Relaxed structures: Ru6NiAl7

In Ru6NiAl7, one Al atom in 14 (next to 1 Ni and 7 Ru) was replaced by Si, Zn or Ge. All runs used one cell of 28 atoms, in which the atoms and the lattice relaxed.

Ru6NiAl7 (R-3), relaxed in r2SCAN:
{"group": "R-3", "cell": {"a": 11.108, "c": 5.136}, "sites": [["Al", "3a", 0, 0, 0], ["Al", "18f", 0.0482, 0.808, 0.6686], ["Ni", "3b", 0, 0, 0.5], ["Ru", "18f", 0.0468, 0.812, 0.1722]]}

Ru6NiAl7 (R-3), relaxed in PBEsol:
{"group": "R-3", "cell": {"a": 11.085, "c": 5.127}, "sites": [["Al", "3a", 0, 0, 0], ["Al", "18f", 0.0479, 0.8088, 0.6673], ["Ni", "3b", 0, 0, 0.5], ["Ru", "18f", 0.0471, 0.8114, 0.1699]]}

Ru6NiAl7 (R-3), relaxed in HSE06:
{"group": "R-3", "cell": {"a": 11.084, "c": 5.113}, "sites": [["Al", "3a", 0, 0, 0], ["Al", "18f", 0.049, 0.8056, 0.6723], ["Ni", "3b", 0, 0, 0.5], ["Ru", "18f", 0.0461, 0.8134, 0.1772]]}

Ru6NiAl7 (R-3), relaxed in HSE03:
{"group": "R-3", "cell": {"a": 11.09, "c": 5.118}, "sites": [["Al", "3a", 0, 0, 0], ["Al", "18f", 0.0489, 0.8059, 0.6719], ["Ni", "3b", 0, 0, 0.5], ["Ru", "18f", 0.0461, 0.8133, 0.1768]]}

Si substituting for Al (next to 1 Ni and 7 Ru) in Ru6NiAl7 (R-3), 1 in 14, relaxed in r2SCAN:
28
Lattice="-0.0036 6.4061 3.4158 5.538 3.1989 -3.4139 -5.5409 3.2048 -3.4131" pbc="T T T"
Al -0.004 6.398 -6.815
Ni -0.012 6.432 -4.253
Al -1.598 4.567 -3.412
Al 2.398 5.942 -3.394
Si -0.811 8.74 -3.39
Ru 0.778 4.148 -2.584
Ru -2.299 6.895 -2.612
Ru 1.492 8.213 -2.618
Ru -1.557 10.958 -2.55
Ru -3.193 2.752 -2.532
Ru 4.759 5.443 -2.464
Al -0.799 2.309 -1.694
Al 3.132 3.634 -1.739
Al -3.909 5.052 -1.742
Al 0.014 6.383 -1.677
Al 3.922 7.783 -1.718
Al -3.184 9.145 -1.678
Al 0.804 10.526 -1.694
Ru 1.554 1.808 -0.885
Ru -4.785 7.322 -0.864
Ru -0.792 8.669 -0.864
Ru 3.199 10.053 -0.882
Ru -1.561 4.599 -0.82
Ru 2.381 5.949 -0.815
Al 0.802 4.095 0.004
Al -2.402 6.87 -0.019
Al 1.587 8.244 -0.024
Ni -0.005 6.407 0.86

Si substituting for Al (next to 1 Ni and 7 Ru) in Ru6NiAl7 (R-3), 1 in 14, relaxed in PBEsol:
28
Lattice="-0.0037 6.3929 3.4097 5.5269 3.1928 -3.4088 -5.53 3.1988 -3.4082" pbc="T T T"
Al -0.004 6.386 -6.804
Ni -0.013 6.425 -4.244
Al -1.588 4.565 -3.413
Al 2.384 5.933 -3.395
Si -0.807 8.709 -3.394
Ru 0.778 4.132 -2.57
Ru -2.302 6.885 -2.599
Ru 1.494 8.202 -2.604
Ru -1.56 10.929 -2.558
Ru -3.179 2.743 -2.538
Ru 4.749 5.441 -2.471
Al -0.795 2.295 -1.697
Al 3.136 3.623 -1.731
Al -3.908 5.036 -1.734
Al 0.015 6.37 -1.675
Al 3.918 7.775 -1.724
Al -3.191 9.127 -1.681
Al 0.801 10.517 -1.685
Ru 1.556 1.809 -0.876
Ru -4.777 7.298 -0.851
Ru -0.792 8.661 -0.876
Ru 3.186 10.036 -0.872
Ru -1.563 4.585 -0.831
Ru 2.385 5.932 -0.823
Al 0.798 4.095 0.009
Al -2.389 6.853 -0.014
Al 1.578 8.222 -0.02
Ni -0.007 6.395 0.858

Si substituting for Al (next to 1 Ni and 7 Ru) in Ru6NiAl7 (R-3), 1 in 14, relaxed in HSE06:
28
Lattice="-0.0045 6.3933 3.4043 5.5227 3.1897 -3.3987 -5.526 3.1968 -3.3974" pbc="T T T"
Al -0.004 6.38 -6.786
Ni -0.009 6.401 -4.238
Al -1.61 4.535 -3.382
Al 2.416 5.92 -3.364
Si -0.821 8.757 -3.352
Ru 0.772 4.153 -2.591
Ru -2.277 6.874 -2.619
Ru 1.474 8.183 -2.625
Ru -3.2 2.75 -2.501
Ru -1.543 10.946 -2.515
Ru 4.749 5.411 -2.43
Al -0.804 2.329 -1.672
Al 3.096 3.633 -1.744
Al -3.881 5.06 -1.746
Al 0.011 6.368 -1.67
Al 3.895 7.744 -1.691
Al -3.149 9.12 -1.653
Al 0.808 10.474 -1.7
Ru 1.54 1.794 -0.897
Ru -4.773 7.323 -0.878
Ru 3.202 10.023 -0.893
Ru -1.549 4.599 -0.795
Ru 2.356 5.942 -0.791
Ru -0.787 8.634 -0.837
Al 0.806 4.062 -0.011
Al -2.42 6.862 -0.03
Al 1.597 8.243 -0.032
Ni -0.004 6.393 0.858

Zn substituting for Al (next to 1 Ni and 7 Ru) in Ru6NiAl7 (R-3), 1 in 14, relaxed in r2SCAN:
28
Lattice="0.0014 6.4084 3.4225 5.5572 3.2078 -3.427 -5.5559 3.2054 -3.4271" pbc="T T T"
Al 0 6.414 -6.851
Ni 0.005 6.405 -4.286
Al -1.604 4.571 -3.418
Al 2.399 5.952 -3.418
Zn -0.788 8.694 -3.433
Ru 0.784 4.154 -2.594
Ru 4.772 5.469 -2.552
Ru -2.351 6.865 -2.598
Ru 1.568 8.227 -2.594
Ru -3.204 2.758 -2.543
Ru -1.563 11.009 -2.549
Al -0.799 2.309 -1.708
Al 3.16 3.661 -1.728
Al -3.95 5.054 -1.724
Al 0.002 6.41 -1.712
Al 3.953 7.773 -1.709
Al -3.159 9.153 -1.705
Al 0.801 10.521 -1.722
Ru 1.562 1.809 -0.883
Ru -4.775 7.355 -0.883
Ru 3.211 10.068 -0.891
Ru -1.565 4.598 -0.833
Ru 2.354 5.957 -0.833
Ru -0.782 8.671 -0.833
Al 0.799 4.105 -0.009
Al -2.399 6.874 -0.014
Al 1.605 8.256 -0.01
Ni 0.002 6.412 0.855

Zn substituting for Al (next to 1 Ni and 7 Ru) in Ru6NiAl7 (R-3), 1 in 14, relaxed in PBEsol:
28
Lattice="0.0015 6.3943 3.4162 5.5445 3.2007 -3.4203 -5.5437 3.1985 -3.4212" pbc="T T T"
Ni 0.004 6.392 -4.279
Al 5.543 3.201 -3.418
Al -1.592 4.569 -3.419
Al 2.383 5.942 -3.418
Zn -0.785 8.663 -3.434
Ru 0.784 4.137 -2.577
Ru 4.76 5.466 -2.559
Ru -2.356 6.853 -2.581
Ru 1.571 8.215 -2.578
Ru -1.567 10.978 -2.556
Ru -3.188 2.749 -2.55
Al -0.794 2.293 -1.713
Al 3.165 3.652 -1.717
Al -3.953 5.034 -1.713
Al 0.001 6.399 -1.711
Al 3.954 7.762 -1.711
Al -3.162 9.135 -1.71
Al 0.795 10.508 -1.712
Ru 1.565 1.811 -0.87
Ru -4.762 7.328 -0.868
Ru 3.194 10.048 -0.878
Ru -1.568 4.583 -0.842
Ru 2.359 5.941 -0.843
Ru -0.782 8.663 -0.845
Al 0.794 4.107 -0.002
Al -2.382 6.856 -0.008
Al 1.593 8.231 -0.003
Ni 0.002 6.398 0.853

Zn substituting for Al (next to 1 Ni and 7 Ru) in Ru6NiAl7 (R-3), 1 in 14, relaxed in HSE06:
28
Lattice="0.0021 6.3966 3.4102 5.549 3.2025 -3.4146 -5.546 3.1984 -3.4136" pbc="T T T"
Ni 0.007 6.391 -4.271
Al -1.624 4.535 -3.383
Al 2.431 5.932 -3.385
Zn -0.793 8.712 -3.4
Ru 0.779 4.169 -2.616
Ru -2.327 6.839 -2.615
Ru 1.557 8.194 -2.61
Ru -3.222 2.76 -2.502
Ru 4.77 5.437 -2.521
Ru -1.542 11.014 -2.506
Al -0.806 2.337 -1.678
Al 3.121 3.667 -1.74
Al -3.919 5.071 -1.737
Al 0.004 6.399 -1.705
Al 3.922 7.731 -1.681
Al -3.113 9.127 -1.679
Al 0.807 10.461 -1.741
Ru 1.544 1.791 -0.909
Ru -4.763 7.374 -0.916
Ru 3.229 10.041 -0.916
Ru -1.543 4.603 -0.802
Ru 2.32 5.955 -0.801
Ru -0.777 8.627 -0.788
Al 0 0.003 0
Al 0.807 4.063 -0.033
Al -2.429 6.866 -0.031
Al 1.627 8.267 -0.03
Ni 0.002 6.401 0.853

Ge substituting for Al (next to 1 Ni and 7 Ru) in Ru6NiAl7 (R-3), 1 in 14, relaxed in r2SCAN:
28
Lattice="-0.0017 6.4173 3.4226 5.5523 3.2071 -3.4225 -5.5541 3.2101 -3.4226" pbc="T T T"
Al -0.002 6.413 -6.837
Ni -0.003 6.419 -4.274
Al -1.605 4.573 -3.419
Al 2.404 5.953 -3.405
Ge -0.804 8.736 -3.41
Ru 0.778 4.159 -2.591
Ru -2.32 6.892 -2.612
Ru 1.521 8.227 -2.615
Ru -3.202 2.758 -2.537
Ru 4.771 5.458 -2.5
Ru -1.56 10.999 -2.549
Al -0.801 2.315 -1.701
Al 3.132 3.644 -1.748
Al -3.917 5.059 -1.749
Al 0.012 6.392 -1.677
Al 3.936 7.806 -1.726
Al -3.192 9.167 -1.679
Al 0.815 10.548 -1.697
Ru 1.556 1.813 -0.888
Ru -4.786 7.349 -0.876
Ru 3.21 10.076 -0.888
Ru -1.565 4.606 -0.825
Ru 2.372 5.966 -0.821
Ru -0.79 8.681 -0.847
Al 0.803 4.105 -0.002
Al -2.406 6.882 -0.019
Al 1.597 8.265 -0.021
Ni -0.002 6.422 0.861

Ge substituting for Al (next to 1 Ni and 7 Ru) in Ru6NiAl7 (R-3), 1 in 14, relaxed in PBEsol:
28
Lattice="-0.0018 6.4035 3.4163 5.5405 3.2004 -3.4167 -5.5428 3.2038 -3.4173" pbc="T T T"
Al -0.002 6.4 -6.826
Ni -0.004 6.411 -4.266
Al -1.595 4.571 -3.418
Al 2.39 5.944 -3.406
Ge -0.8 8.707 -3.412
Ru 0.778 4.142 -2.577
Ru -2.323 6.881 -2.598
Ru 1.523 8.215 -2.6
Ru -1.564 10.97 -2.556
Ru -3.188 2.75 -2.543
Ru 4.76 5.455 -2.507
Al -0.797 2.301 -1.704
Al 3.136 3.634 -1.738
Al -3.916 5.042 -1.74
Al 0.012 6.379 -1.676
Al 3.934 7.796 -1.729
Al -3.196 9.149 -1.683
Al 0.81 10.536 -1.689
Ru 1.558 1.814 -0.877
Ru -4.776 7.324 -0.864
Ru -0.791 8.673 -0.858
Ru 3.196 10.057 -0.877
Ru -1.567 4.591 -0.834
Ru 2.375 5.949 -0.829
Al 0.799 4.105 0.004
Al -2.393 6.865 -0.013
Al 1.586 8.241 -0.015
Ni -0.004 6.409 0.859

Ge substituting for Al (next to 1 Ni and 7 Ru) in Ru6NiAl7 (R-3), 1 in 14, relaxed in HSE06:
28
Lattice="-0.0023 6.402 3.4103 5.5373 3.1981 -3.4086 -5.5387 3.2016 -3.4076" pbc="T T T"
Al -0.002 6.396 -6.81
Ni -0.002 6.397 -4.258
Al -1.616 4.542 -3.39
Al 2.422 5.932 -3.377
Ge -0.81 8.742 -3.379
Ru 0.774 4.163 -2.599
Ru -2.299 6.868 -2.618
Ru 1.507 8.196 -2.621
Ru -3.209 2.756 -2.508
Ru 4.76 5.427 -2.472
Ru -1.545 10.984 -2.517
Al 3.099 3.642 -1.752
Al -3.891 5.065 -1.752
Al -0.806 2.334 -1.68
Al 0.011 6.376 -1.672
Al 3.909 7.766 -1.702
Al -3.157 9.139 -1.656
Al 0.819 10.496 -1.704
Ru 1.542 1.799 -0.9
Ru -4.774 7.346 -0.891
Ru 3.213 10.045 -0.9
Ru -1.552 4.604 -0.801
Ru 2.35 5.956 -0.799
Ru -0.785 8.644 -0.822
Al 0.807 4.071 -0.017
Al -2.423 6.872 -0.03
Al 1.607 8.261 -0.031
Ni -0.001 6.404 0.858

Ge substituting for Al (next to 1 Ni and 7 Ru) in Ru6NiAl7 (R-3), 1 in 14, relaxed in HSE03:
28
Lattice="-0.0021 6.4056 3.413 5.5407 3.2001 -3.4113 -5.542 3.2033 -3.4104" pbc="T T T"
Al -0.002 6.399 -6.815
Ni -0.002 6.4 -4.261
Al -1.615 4.546 -3.394
Al 2.42 5.936 -3.381
Ge -0.81 8.744 -3.383
Ru 0.775 4.164 -2.599
Ru -2.302 6.872 -2.618
Ru 1.509 8.202 -2.621
Ru -3.21 2.757 -2.511
Ru 4.763 5.432 -2.475
Ru -1.547 10.989 -2.52
Al 3.104 3.644 -1.752
Al -3.895 5.065 -1.752
Al -0.805 2.332 -1.683
Al 0.011 6.38 -1.673
Al 3.914 7.773 -1.705
Al -3.162 9.145 -1.659
Al 0.819 10.505 -1.703
Ru 1.544 1.801 -0.899
Ru -4.776 7.349 -0.89
Ru 3.214 10.051 -0.899
Ru -1.554 4.606 -0.803
Ru 2.353 5.96 -0.801
Ru -0.786 8.65 -0.824
Al 0.807 4.076 -0.015
Al -2.422 6.875 -0.028
Al 1.607 8.264 -0.029
Ni -0.001 6.408 0.859
